Relaxed structures: Pb2FeNbO6

In Pb2FeNbO6, the spins of the Fe atoms were started parallel, alternating in sign from one plane of Fe to the next, or absent. Indices refer to the conventional cell of the ordered crystal (Pmm2). On the tetragonal axes of the simpler crystal in which Fe and Nb aren't told apart, (001) is of the type {100}, (010) is of the type {001} and (100) is of the type {100}. The atoms, the lattice and the sizes of the moments relaxed in each state.

Pb2FeNbO6 (Pmm2), spins alternating (001) planes, relaxed in PBEsol (GPAW):
{"group": "Pmm2", "cell": {"a": 3.923, "b": 8.04, "c": 4.057}, "sites": [["Fe", "1d", 0.5, 0.5, 0.4439], ["Nb", "1c", 0.5, 0, 0.4356], ["O", "1a", 0, 0, 0.505], ["O", "1b", 0, 0.5, 0.4807], ["O", "1c", 0.5, 0, 0.9856], ["O", "1d", 0.5, 0.5, 0.9687], ["O", "2h", 0.5, 0.2429, 0.504], ["Pb", "2g", 0, 0.2796, 0.8961]]}

Pb2FeNbO6 (Pmm2), spins alternating (010) planes, relaxed in PBEsol (GPAW):
{"group": "Pmm2", "cell": {"a": 3.868, "b": 7.825, "c": 4.469}, "sites": [["Fe", "1d", 0.5, 0.5, 0.406], ["Nb", "1c", 0.5, 0, 0.4135], ["O", "1a", 0, 0, 0.5112], ["O", "1b", 0, 0.5, 0.5188], ["O", "1c", 0.5, 0, 0.0137], ["O", "1d", 0.5, 0.5, 0.9937], ["O", "2h", 0.5, 0.244, 0.5156], ["Pb", "2g", 0, 0.2779, 0.8658]]}

Pb2FeNbO6 (Pmm2), spins alternating (100) planes, relaxed in PBEsol (GPAW):
{"group": "Pmm2", "cell": {"a": 3.876, "b": 7.907, "c": 4.305}, "sites": [["Fe", "1d", 0.5, 0.5, 0.5827], ["Nb", "1c", 0.5, 0, 0.5791], ["O", "1a", 0, 0, 0.4878], ["O", "1b", 0, 0.5, 0.4938], ["O", "1c", 0.5, 0, 0.9971], ["O", "1d", 0.5, 0.5, 0.0165], ["O", "2h", 0.5, 0.2439, 0.4894], ["Pb", "2g", 0, 0.2793, 0.1222]]}
